Relaxed structures: TaAl3

In TaAl3, one Al atom in 27 (site 1 of 2) was replaced by Fe, Hg or Pb. All runs used one cell of 36 atoms, in which the atoms and the lattice relaxed.

Fe substituting for Al (site 1 of 2) in TaAl3 (I4/mmm), 1 in 27, spin-polarized, relaxed in r2SCAN:
{"group": "I4/mmm", "cell": {"a": 11.51, "c": 8.491}, "sites": [["Al", "4d", 0, 0.5, 0.25], ["Al", "8h", 0.1659, 0.1659, 0.5], ["Al", "8i", 0, 0.3327, 0], ["Al", "16k", 0.1667, 0.3333, 0.25], ["Al", "16n", 0, 0.1656, 0.2458], ["Fe", "2a", 0, 0, 0], ["Ta", "2b", 0, 0, 0.5], ["Ta", "8h", 0.1679, 0.1679, 0], ["Ta", "8j", 0, 0.3332, 0.5]]}

Fe substituting for Al (site 1 of 2) in TaAl3 (I4/mmm), 1 in 27, spin-polarized, relaxed in PBEsol:
{"group": "I4/mmm", "cell": {"a": 11.475, "c": 8.492}, "sites": [["Al", "4d", 0, 0.5, 0.25], ["Al", "8h", 0.1658, 0.1658, 0.5], ["Al", "8i", 0, 0.3327, 0], ["Al", "16k", 0.1667, 0.3333, 0.25], ["Al", "16n", 0, 0.1644, 0.2445], ["Fe", "2a", 0, 0, 0], ["Ta", "2b", 0, 0, 0.5], ["Ta", "8h", 0.1674, 0.1674, 0], ["Ta", "8j", 0, 0.3333, 0.5]]}

Fe substituting for Al (site 1 of 2) in TaAl3 (I4/mmm), 1 in 27, spin-polarized, relaxed in HSE06:
{"group": "I4/mmm", "cell": {"a": 11.515, "c": 8.517}, "sites": [["Al", "4d", 0, 0.5, 0.25], ["Al", "8h", 0.166, 0.166, 0], ["Al", "8j", 0, 0.3327, 0.5], ["Al", "16k", 0.1668, 0.3332, 0.25], ["Al", "16n", 0, 0.1662, 0.2535], ["Fe", "2b", 0, 0, 0.5], ["Ta", "2a", 0, 0, 0], ["Ta", "8h", 0.1682, 0.1682, 0.5], ["Ta", "8i", 0, 0.3333, 0]]}

Hg substituting for Al (site 1 of 2) in TaAl3 (I4/mmm), 1 in 27, relaxed in r2SCAN:
{"group": "I4/mmm", "cell": {"a": 11.561, "c": 8.536}, "sites": [["Al", "4d", 0, 0.5, 0.25], ["Al", "8h", 0.1654, 0.1654, 0.5], ["Al", "8i", 0, 0.3326, 0], ["Al", "16k", 0.1668, 0.3332, 0.25], ["Al", "16n", 0, 0.1684, 0.2509], ["Hg", "2a", 0, 0, 0], ["Ta", "2b", 0, 0, 0.5], ["Ta", "8h", 0.1709, 0.1709, 0], ["Ta", "8j", 0, 0.3339, 0.5]]}

Hg substituting for Al (site 1 of 2) in TaAl3 (I4/mmm), 1 in 27, relaxed in PBEsol:
{"group": "I4/mmm", "cell": {"a": 11.539, "c": 8.529}, "sites": [["Al", "4d", 0, 0.5, 0.25], ["Al", "8h", 0.1653, 0.1653, 0.5], ["Al", "8i", 0, 0.3325, 0], ["Al", "16k", 0.1668, 0.3332, 0.25], ["Al", "16n", 0, 0.1682, 0.2506], ["Hg", "2a", 0, 0, 0], ["Ta", "2b", 0, 0, 0.5], ["Ta", "8h", 0.1709, 0.1709, 0], ["Ta", "8j", 0, 0.3339, 0.5]]}

Hg substituting for Al (site 1 of 2) in TaAl3 (I4/mmm), 1 in 27, relaxed in HSE06:
{"group": "I4/mmm", "cell": {"a": 11.56, "c": 8.559}, "sites": [["Al", "4d", 0, 0.5, 0.25], ["Al", "8h", 0.1654, 0.1654, 0], ["Al", "8j", 0, 0.3326, 0.5], ["Al", "16k", 0.1668, 0.3332, 0.25], ["Al", "16n", 0, 0.1684, 0.2493], ["Hg", "2b", 0, 0, 0.5], ["Ta", "2a", 0, 0, 0], ["Ta", "8h", 0.1709, 0.1709, 0.5], ["Ta", "8i", 0, 0.3339, 0]]}

Pb substituting for Al (site 1 of 2) in TaAl3 (I4/mmm), 1 in 27, relaxed in r2SCAN:
{"group": "I4/mmm", "cell": {"a": 11.594, "c": 8.545}, "sites": [["Al", "4d", 0, 0.5, 0.25], ["Al", "8h", 0.166, 0.166, 0], ["Al", "8j", 0, 0.3334, 0.5], ["Al", "16k", 0.1668, 0.3332, 0.25], ["Al", "16n", 0, 0.1707, 0.2441], ["Pb", "2b", 0, 0, 0.5], ["Ta", "2a", 0, 0, 0], ["Ta", "8h", 0.17, 0.17, 0.5], ["Ta", "8i", 0, 0.3336, 0]]}

Pb substituting for Al (site 1 of 2) in TaAl3 (I4/mmm), 1 in 27, relaxed in PBEsol:
{"group": "I4/mmm", "cell": {"a": 11.572, "c": 8.541}, "sites": [["Al", "4d", 0, 0.5, 0.25], ["Al", "8h", 0.166, 0.166, 0.5], ["Al", "8i", 0, 0.3333, 0], ["Al", "16k", 0.1668, 0.3332, 0.25], ["Al", "16n", 0, 0.1705, 0.2558], ["Pb", "2a", 0, 0, 0], ["Ta", "2b", 0, 0, 0.5], ["Ta", "8h", 0.1701, 0.1701, 0], ["Ta", "8j", 0, 0.3337, 0.5]]}

Pb substituting for Al (site 1 of 2) in TaAl3 (I4/mmm), 1 in 27, relaxed in HSE06:
{"group": "I4/mmm", "cell": {"a": 11.591, "c": 8.564}, "sites": [["Al", "4d", 0, 0.5, 0.25], ["Al", "8h", 0.1661, 0.1661, 0.5], ["Al", "8i", 0, 0.3335, 0], ["Al", "16k", 0.1668, 0.3332, 0.25], ["Al", "16n", 0, 0.1706, 0.2558], ["Pb", "2a", 0, 0, 0], ["Ta", "2b", 0, 0, 0.5], ["Ta", "8h", 0.1699, 0.1699, 0], ["Ta", "8j", 0, 0.3335, 0.5]]}
